Crystal record: RhPtIr2 (P4/mmm)

This crystal was modelled from RhPtAl2 (P4/mmm; itself made from PtAl by substitution) by replacing Al by Ir.

Structure relaxed by PBEsol in a DFT program. Relaxed separately: the machine-learned potential PET-OMat-S and r2SCAN.

Computing times, on virtual CPUs of a shared Intel Xeon (Granite Rapids) server
Method | k-points | One run
PBEsol | 11×11×6 | 24 s on 1 CPU
r2SCAN | 11×11×6 | 19 s on 1 CPU
PET-OMat-S | n/a | under 1 s on 1 CPU
One run is the wall time to compute the 4-atom cell from scratch, at fixed geometry with those k-points, plus any analysis of its bands, orbitals and charges, which differs between methods.

A machine-learned potential finds that this structure, once disturbed, distorts and gains at least 136 meV per atom. The density of states is a broadened average over interpolated bands, and can be 20% or more from the value at the Fermi level itself. PBEsol: This metal's phonons change too much with the k-mesh or smearing to give. The Fermi velocity is from interpolated bands, which at times puts it 10 to 20% too low.

Formation energy (eV/atom): PBEsol gives 0.264, PET-OMat-S gives 0.240, r2SCAN gives 0.248
Volume per atom (Å³): PBEsol gives 14.47, PET-OMat-S gives 15.01, r2SCAN gives 14.69
Density of states at E_F (states/eV per atom): PBEsol gives 1.19, r2SCAN gives 1.06
Mean Fermi velocity (10⁵ m/s): PBEsol gives 4.3, r2SCAN gives 4.9

It has no band gap in PBEsol, and the states at the Fermi level are mainly Ir d and Rh d.

At 0 K, PBEsol finds it unstable against strain. In PBEsol it is unstable against its elements.

The crystal is tetragonal (P4/mmm). Its primitive cell in extended XYZ format, in Å:
4
Lattice="3.3023 0 0 0 3.3023 0 0 0 5.3087" pbc="T T T"
Ir 0 0 4.001
Ir 0 0 1.308
Rh 1.651 1.651 0
Pt 1.651 1.651 2.654